Orthorhombic Cu10Al3ZnGa2 from first principles

This crystal was derived from Cu5Zn2Ga (I4/mmm) by replacing 75% of the Zn by Al in an ordered pattern.

How was it computed?
We optimised the atoms and lattice with plane-wave PBEsol in VASP, keeping the symmetry. For comparison we relaxed it with the machine-learned potential PET-OMAD-S.

Computing times, on virtual CPUs of a shared AMD EPYC server
Method | k-points | One run
PBEsol (VASP) | 8×8×8 | 3.4 min on 16 CPUs
r2SCAN (VASP) | 8×8×8 | 9.7 min on 16 CPUs
PET-OMAD-S | n/a | under 1 s on 1 CPU
One run is the wall time to compute the 16-atom cell from scratch, at fixed geometry with those k-points, plus any analysis of its bands, orbitals and charges, which differs between methods.

The cell's proportions changed by 33% as it relaxed. A machine-learned potential finds that this structure, once disturbed, distorts and gains at least 9 meV per atom. The density of states is a broadened average over interpolated bands, and can be 20% or more from the value at the Fermi level itself. The k-mesh alone changes the proportions of a cell here by 6.0%, so axial ratios and single lattice constants are uncertain by about that much.

Where are the atoms?
Orthorhombic, Amm2 (No. 38), with a = 5.887 Å, b = 5.801 Å, c = 11.624 Å
Cu 2a (0, 0, 0.0087), 2b (1/2, 0, 0.4905), 8f (0.235, 0.250, 0.3765), 8f (0.266, 0.252, 0.1235)
Al 2b (1/2, 0, 0.2596), 2a (0, 0, 0.7487), 2a (0, 0, 0.2392)
Zn 2b (1/2, 0, 0.7532)
Ga 2b (1/2, 0, 0.9942), 2a (0, 0, 0.5057)

What is known of its stability?
At 0 K, PET-OMAD-S finds it unstable, with imaginary vibration at the zone centre (down to 59i cm⁻¹).

What does the calculation predict?
Property | Method and value
Formation energy (eV/atom) | PBEsol gives −0.155, PET-OMAD-S gives −0.155
Volume per atom (Å³) | PBEsol gives 12.41, PET-OMAD-S gives 12.39
Density of states within 0.4 eV of E_F (states/eV per atom) | PBEsol gives 0.21

It has no band gap in PBEsol, and the states at the Fermi level are mainly Cu d and Cu p.